Relaxed structures: CoNi

Films of CoNi with (110) faces were cut to different thicknesses. Each has the bulk's composition, and bare surfaces. Indices refer to the conventional cell of the ordered crystal (P4/mmm). On the cubic axes of the simpler crystal in which Co and Ni aren't told apart, (110) is of the type {100}. The in-plane lattice was held at the bulk's, and all atoms relaxed.

The (110) surface of CoNi (P4/mmm), 3.4 Å film, spin-polarized, relaxed in PBEsol (Quantum ESPRESSO):
4
Lattice="3.5308 0 0 0 3.4321 0 0 0 14.7161" pbc="T T F"
Ni 1.765 0 6.553
Co 0 1.716 6.592
Co 0 0 8.124
Ni 1.765 1.716 8.163

The (110) surface of CoNi (P4/mmm), 3.4 Å film, spin-polarized, relaxed in LDA (SIESTA):
4
Lattice="3.4814 0 0 0 3.3956 0 0 0 14.7161" pbc="T T F"
Ni 1.741 0 6.558
Co 0 1.698 6.606
Co 0 0 8.11
Ni 1.741 1.698 8.158

The (110) surface of CoNi (P4/mmm), 5.1 Å film, spin-polarized, relaxed in LDA (SIESTA):
6
Lattice="3.4814 0 0 0 3.3956 0 0 0 16.4321" pbc="T T F"
Ni 1.741 0 6.57
Co 0 1.698 6.555
Co 0 0 8.216
Ni 1.741 1.698 8.216
Ni 1.741 0 9.862
Co 0 1.698 9.877

The (110) surface of CoNi (P4/mmm), 6.9 Å film, spin-polarized, relaxed in LDA (SIESTA):
8
Lattice="3.4814 0 0 0 3.3956 0 0 0 18.1482" pbc="T T F"
Ni 1.741 0 6.582
Co 0 1.698 6.581
Co 0 0 8.172
Ni 1.741 1.698 8.222
Ni 1.741 0 9.926
Co 0 1.698 9.976
Co 0 0 11.567
Ni 1.741 1.698 11.566

The (110) surface of CoNi (P4/mmm), 8.6 Å film, spin-polarized, relaxed in LDA (SIESTA):
10
Lattice="3.4814 0 0 0 3.3956 0 0 0 19.8642" pbc="T T F"
Ni 1.741 0 6.594
Co 0 1.698 6.581
Co 0 0 8.2
Ni 1.741 1.698 8.238
Ni 1.741 0 9.932
Co 0 1.698 9.932
Ni 1.741 1.698 11.626
Co 0 0 11.665
Ni 1.741 0 13.27
Co 0 1.698 13.283
